Relaxed structures: HfC

In HfC, one Hf atom in 16 was replaced by Mg, Sr or Cd. All runs used one cell of 32 atoms, in which the atoms and the lattice relaxed.

Mg substituting for Hf in HfC (Fm-3m), 1 in 16, relaxed in r2SCAN (VASP):
{"group": "Im-3m", "cell": {"a": 9.268}, "sites": [["C", "8c", 0.25, 0.25, 0.25], ["C", "12d", 0, 0.25, 0.5], ["C", "12e", 0, 0, 0.2556], ["Hf", "6b", 0, 0, 0.5], ["Hf", "24h", 0, 0.2487, 0.2487], ["Mg", "2a", 0, 0, 0]]}

Mg substituting for Hf in HfC (Fm-3m), 1 in 16, relaxed in PBEsol (GPAW):
{"group": "Im-3m", "cell": {"a": 9.237}, "sites": [["C", "8c", 0.25, 0.25, 0.25], ["C", "12d", 0, 0.25, 0.5], ["C", "12e", 0, 0, 0.2551], ["Hf", "6b", 0, 0, 0.5], ["Hf", "24h", 0, 0.2488, 0.2488], ["Mg", "2a", 0, 0, 0]]}

Sr substituting for Hf in HfC (Fm-3m), 1 in 16, relaxed in r2SCAN (VASP):
{"group": "Im-3m", "cell": {"a": 9.351}, "sites": [["C", "8c", 0.25, 0.25, 0.25], ["C", "12d", 0, 0.25, 0.5], ["C", "12e", 0, 0, 0.2641], ["Hf", "6b", 0, 0, 0.5], ["Hf", "24h", 0, 0.2513, 0.2513], ["Sr", "2a", 0, 0, 0]]}

Sr substituting for Hf in HfC (Fm-3m), 1 in 16, relaxed in PBEsol (GPAW):
{"group": "Im-3m", "cell": {"a": 9.314}, "sites": [["C", "8c", 0.25, 0.25, 0.25], ["C", "12d", 0, 0.25, 0.5], ["C", "12e", 0, 0, 0.2631], ["Hf", "6b", 0, 0, 0.5], ["Hf", "24h", 0, 0.2513, 0.2513], ["Sr", "2a", 0, 0, 0]]}

Cd substituting for Hf in HfC (Fm-3m), 1 in 16, relaxed in r2SCAN (VASP):
{"group": "Im-3m", "cell": {"a": 9.295}, "sites": [["C", "8c", 0.25, 0.25, 0.25], ["C", "12d", 0, 0.25, 0.5], ["C", "12e", 0, 0, 0.2609], ["Cd", "2a", 0, 0, 0], ["Hf", "6b", 0, 0, 0.5], ["Hf", "24h", 0, 0.2496, 0.2496]]}

Cd substituting for Hf in HfC (Fm-3m), 1 in 16, relaxed in PBEsol (GPAW):
{"group": "Im-3m", "cell": {"a": 9.259}, "sites": [["C", "8c", 0.25, 0.25, 0.25], ["C", "12d", 0, 0.25, 0.5], ["C", "12e", 0, 0, 0.2597], ["Cd", "2a", 0, 0, 0], ["Hf", "6b", 0, 0, 0.5], ["Hf", "24h", 0, 0.2496, 0.2496]]}
